Relaxed structures: HfPdNiAl

One point defect at a time was put into HfPdNiAl: Al-on-Pd antisite; Ni-on-Pd antisite; Ni-on-Hf antisite (14-fold site). The perfect cell has 32 atoms. Its lattice was held, and the atoms relaxed.

HfPdNiAl (P-6m2), relaxed in r2SCAN+rVV10:
{"group": "P-6m2", "cell": {"a": 4.145, "c": 8.292}, "sites": [["Al", "2h", "1/3", "2/3", 0.2695], ["Hf", "1b", 0, 0, 0.5], ["Hf", "1e", "2/3", "1/3", 0], ["Ni", "2i", "2/3", "1/3", 0.3401], ["Pd", "2g", 0, 0, 0.1676]]}

A neutral Al-on-Pd antisite in HfPdNiAl (P-6m2), 32-atom cell, relaxed in r2SCAN:
{"group": "P3m1", "cell": {"a": 8.312, "c": 8.32}, "sites": [["Al", "1b", "1/3", "2/3", 0.2785], ["Al", "1b", "1/3", "2/3", 0.7265], ["Al", "1c", "2/3", "1/3", 0.8299], ["Al", "3d", 0.3258, 0.1629, 0.7219], ["Al", "3d", 0.3351, 0.1676, 0.2683], ["Hf", "1a", 0, 0, 0.0012], ["Hf", "1c", "2/3", "1/3", 0.4907], ["Hf", "3d", 0.0173, 0.5087, 0.0054], ["Hf", "3d", 0.1662, 0.3325, 0.5], ["Ni", "1a", 0, 0, 0.3398], ["Ni", "1a", 0, 0, 0.6565], ["Ni", "3d", 0.5011, 0.0022, 0.3409], ["Ni", "3d", 0.5055, 0.0111, 0.6713], ["Pd", "1c", "2/3", "1/3", 0.1431], ["Pd", "3d", 0.1659, 0.3319, 0.8327], ["Pd", "3d", 0.1664, 0.3327, 0.1708]]}

A neutral Al-on-Pd antisite in HfPdNiAl (P-6m2), 32-atom cell, relaxed in PBEsol:
{"group": "P3m1", "cell": {"a": 8.291, "c": 8.252}, "sites": [["Al", "1a", 0, 0, 0.2737], ["Al", "1a", 0, 0, 0.7218], ["Al", "1b", "1/3", "2/3", 0.1682], ["Al", "3d", 0.0022, 0.5011, 0.7328], ["Al", "3d", 0.5037, 0.0074, 0.2773], ["Hf", "1b", "1/3", "2/3", 0.5084], ["Hf", "1c", "2/3", "1/3", 0.9991], ["Hf", "3d", 0.1579, 0.3158, 0.9947], ["Hf", "3d", 0.3345, 0.1673, 0.5], ["Ni", "1c", "2/3", "1/3", 0.344], ["Ni", "1c", "2/3", "1/3", 0.6604], ["Ni", "3d", 0.1677, 0.3354, 0.6586], ["Ni", "3d", 0.1717, 0.3434, 0.3298], ["Pd", "1b", "1/3", "2/3", 0.8557], ["Pd", "3d", 0.334, 0.167, 0.8292], ["Pd", "3d", 0.3347, 0.1673, 0.1672]]}

A neutral Al-on-Pd antisite in HfPdNiAl (P-6m2), 32-atom cell, relaxed in r2SCAN+rVV10:
{"group": "P3m1", "cell": {"a": 8.29, "c": 8.292}, "sites": [["Al", "1a", 0, 0, 0.1697], ["Al", "1c", "2/3", "1/3", 0.2736], ["Al", "1c", "2/3", "1/3", 0.7216], ["Al", "3d", 0.1657, 0.3315, 0.7318], ["Al", "3d", 0.1704, 0.3407, 0.2779], ["Hf", "1a", 0, 0, 0.5091], ["Hf", "1b", "1/3", "2/3", 0.9989], ["Hf", "3d", 0.0009, 0.5004, 0.5], ["Hf", "3d", 0.3506, 0.1753, 0.9947], ["Ni", "1b", "1/3", "2/3", 0.3436], ["Ni", "1b", "1/3", "2/3", 0.6601], ["Ni", "3d", 0.3226, 0.1613, 0.3291], ["Ni", "3d", 0.3312, 0.1656, 0.659], ["Pd", "1a", 0, 0, 0.8565], ["Pd", "3d", 0.0006, 0.5003, 0.8293], ["Pd", "3d", 0.0015, 0.5007, 0.1672]]}

A neutral Ni-on-Pd antisite in HfPdNiAl (P-6m2), 32-atom cell, relaxed in r2SCAN:
{"group": "P3m1", "cell": {"a": 8.312, "c": 8.32}, "sites": [["Al", "1a", 0, 0, 0.2667], ["Al", "1a", 0, 0, 0.7301], ["Al", "3d", 0.0001, 0.5, 0.269], ["Al", "3d", 0.007, 0.5035, 0.7367], ["Hf", "1b", "1/3", "2/3", 0.505], ["Hf", "1c", "2/3", "1/3", 0.9999], ["Hf", "3d", 0.1707, 0.3415, 0.9947], ["Hf", "3d", 0.3343, 0.1672, 0.5006], ["Ni", "1b", "1/3", "2/3", 0.8277], ["Ni", "1c", "2/3", "1/3", 0.3406], ["Ni", "1c", "2/3", "1/3", 0.6602], ["Ni", "3d", 0.1668, 0.3337, 0.3399], ["Ni", "3d", 0.1681, 0.3362, 0.6619], ["Pd", "1b", "1/3", "2/3", 0.1642], ["Pd", "3d", 0.3327, 0.1663, 0.1671], ["Pd", "3d", 0.3338, 0.1669, 0.832]]}

A neutral Ni-on-Pd antisite in HfPdNiAl (P-6m2), 32-atom cell, relaxed in PBEsol:
{"group": "P3m1", "cell": {"a": 8.291, "c": 8.252}, "sites": [["Al", "1a", 0, 0, 0.2688], ["Al", "1a", 0, 0, 0.7341], ["Al", "3d", 0.0001, 0.5001, 0.7318], ["Al", "3d", 0.0067, 0.5033, 0.2627], ["Hf", "1b", "1/3", "2/3", 0.4949], ["Hf", "1c", "2/3", "1/3", 0.0001], ["Hf", "3d", 0.1706, 0.3412, 0.0048], ["Hf", "3d", 0.3342, 0.1671, 0.4996], ["Ni", "1b", "1/3", "2/3", 0.1715], ["Ni", "1c", "2/3", "1/3", 0.3399], ["Ni", "1c", "2/3", "1/3", 0.6593], ["Ni", "3d", 0.1668, 0.3337, 0.6599], ["Ni", "3d", 0.168, 0.3359, 0.3386], ["Pd", "1b", "1/3", "2/3", 0.8359], ["Pd", "3d", 0.3327, 0.1663, 0.8331], ["Pd", "3d", 0.3338, 0.1669, 0.168]]}

A neutral Ni-on-Pd antisite in HfPdNiAl (P-6m2), 32-atom cell, relaxed in r2SCAN+rVV10:
{"group": "P3m1", "cell": {"a": 8.29, "c": 8.292}, "sites": [["Al", "1c", "2/3", "1/3", 0.2698], ["Al", "1c", "2/3", "1/3", 0.7334], ["Al", "3d", 0.1632, 0.3264, 0.2632], ["Al", "3d", 0.1666, 0.3332, 0.731], ["Hf", "1a", 0, 0, 0.4951], ["Hf", "1b", "1/3", "2/3", 0], ["Hf", "3d", 0.001, 0.5005, 0.4995], ["Hf", "3d", 0.3252, 0.1626, 0.0052], ["Ni", "1a", 0, 0, 0.1721], ["Ni", "1b", "1/3", "2/3", 0.3398], ["Ni", "1b", "1/3", "2/3", 0.6594], ["Ni", "3d", 0.3305, 0.1653, 0.3383], ["Ni", "3d", 0.333, 0.1665, 0.6601], ["Pd", "1a", 0, 0, 0.8359], ["Pd", "3d", 0.0004, 0.5002, 0.1679], ["Pd", "3d", 0.5003, 0.0007, 0.833]]}

A neutral Ni-on-Hf antisite (14-fold site) in HfPdNiAl (P-6m2), 32-atom cell, relaxed in r2SCAN:
{"group": "P-6m2", "cell": {"a": 8.312, "c": 8.32}, "sites": [["Al", "2i", "2/3", "1/3", 0.2586], ["Al", "6n", 0.1645, 0.3289, 0.2911], ["Hf", "1c", "1/3", "2/3", 0], ["Hf", "3j", 0.3286, 0.1643, 0], ["Hf", "3k", 0.5067, 0.0133, 0.5], ["Ni", "1b", 0, 0, 0.5], ["Ni", "2h", "1/3", "2/3", 0.3439], ["Ni", "6n", 0.3348, 0.1674, 0.3421], ["Pd", "2g", 0, 0, 0.1767], ["Pd", "6n", 0.0035, 0.5018, 0.1676]]}

A neutral Ni-on-Hf antisite (14-fold site) in HfPdNiAl (P-6m2), 32-atom cell, relaxed in PBEsol:
{"group": "P-6m2", "cell": {"a": 8.291, "c": 8.252}, "sites": [["Al", "2g", 0, 0, 0.2566], ["Al", "6n", 0.004, 0.502, 0.2899], ["Hf", "1e", "2/3", "1/3", 0], ["Hf", "3j", 0.1693, 0.3386, 0], ["Hf", "3k", 0.3199, 0.16, 0.5], ["Ni", "1d", "1/3", "2/3", 0.5], ["Ni", "2i", "2/3", "1/3", 0.344], ["Ni", "6n", 0.166, 0.332, 0.3421], ["Pd", "2h", "1/3", "2/3", 0.1765], ["Pd", "6n", 0.337, 0.1685, 0.1675]]}

A neutral Ni-on-Hf antisite (14-fold site) in HfPdNiAl (P-6m2), 32-atom cell, relaxed in r2SCAN+rVV10:
{"group": "P-6m2", "cell": {"a": 8.29, "c": 8.292}, "sites": [["Al", "2i", "2/3", "1/3", 0.2582], ["Al", "6n", 0.1645, 0.329, 0.2911], ["Hf", "1c", "1/3", "2/3", 0], ["Hf", "3j", 0.3284, 0.1642, 0], ["Hf", "3k", 0.5067, 0.0135, 0.5], ["Ni", "1b", 0, 0, 0.5], ["Ni", "2h", "1/3", "2/3", 0.344], ["Ni", "6n", 0.3346, 0.1673, 0.3422], ["Pd", "2g", 0, 0, 0.1766], ["Pd", "6n", 0.0036, 0.5018, 0.1675]]}
